Computed properties of Hg2Mg3S5 (R3m)

Hg2Mg3S5 was modelled from Hg2Zn3S5 (R3m; itself made from ZnS by substitution) by replacing Zn by Mg.

The geometry is from r2SCAN (our DFT code, 500 eV cutoff) under symmetry constraints. Single-point runs followed with G0W0@r2SCAN (VASP). Values from PBEsol (our DFT code) follow a separate relaxation.

Computing times, on virtual CPUs of a shared AMD EPYC server
Method | k-points | One run
r2SCAN (our DFT code) | 9×9×9 | 3.5 min on 1 CPU
PBEsol (our DFT code) | 9×9×9 | 2.4 min on 1 CPU
r2SCAN+D4 (our DFT code) | 9×9×9 | 1.8 min on 1 CPU
HSE06 (our DFT code) | 9×9×9 | 94 s on 16 CPUs
HSEsol (our DFT code) | 4×4×4 | 71 s on 2 CPUs
G0W0@r2SCAN (VASP) | 3×3×3 | not given
evGW0@r2SCAN (VASP) | 3×3×3 | not given
One run is the wall time to compute the 10-atom cell from scratch, at fixed geometry with those k-points, plus any analysis of its bands, orbitals and charges, which differs between methods. Semilocal runs correct the energies, forces and stresses of HSEsol (our DFT code) for a coarse k-mesh, and a single run's time leaves them out.

The G0W0@r2SCAN gap is rough, as its basis and k-mesh aren't fully converged. Spin-orbit coupling is left out of the properties listed below, though the crystal holds Hg. The formation energy's elemental references include the S8 molecule.

data_Hg2Mg3S5
_symmetry_space_group_name_H-M 'R3m'
_symmetry_Int_Tables_number 160
_cell_length_a 4.091
_cell_length_b 4.091
_cell_length_c 49.651
_cell_angle_alpha 90
_cell_angle_beta 90
_cell_angle_gamma 120
loop_
_atom_site_label
_atom_site_fract_x
_atom_site_fract_y
_atom_site_fract_z
S1 0 0 0.6832
S2 0 0 0.0805
S3 0 0 0.4846
S4 0 0 0.2152
S5 0 0 0.9525
Mg1 0 0 0.7326
Mg2 0 0 0.5341
Mg3 0 0 0.0019
Hg1 0 0 0.132
Hg2 0 0 0.2667

Property | r2SCAN | G0W0@r2SCAN | PBEsol
Band gap (eV) | 1.31 | 2.01 | 0.88
Formation energy (eV/atom) | −1.083 | n/a | −0.928
Volume per atom (Å³) | 23.99 | n/a | 23.65
Harmonic-mean electron mass (m_e) | 0.177 | n/a | n/a
Harmonic-mean hole mass (m_e) | 0.45 | n/a | n/a

In r2SCAN the gap is direct; the valence edge is mainly S p; the conduction edge is mainly Hg s and S s. The self-consistent evGW0@r2SCAN in the program VASP gives a band gap of 2.09 eV.

At 0 K, r2SCAN finds no imaginary vibration at the zone centre.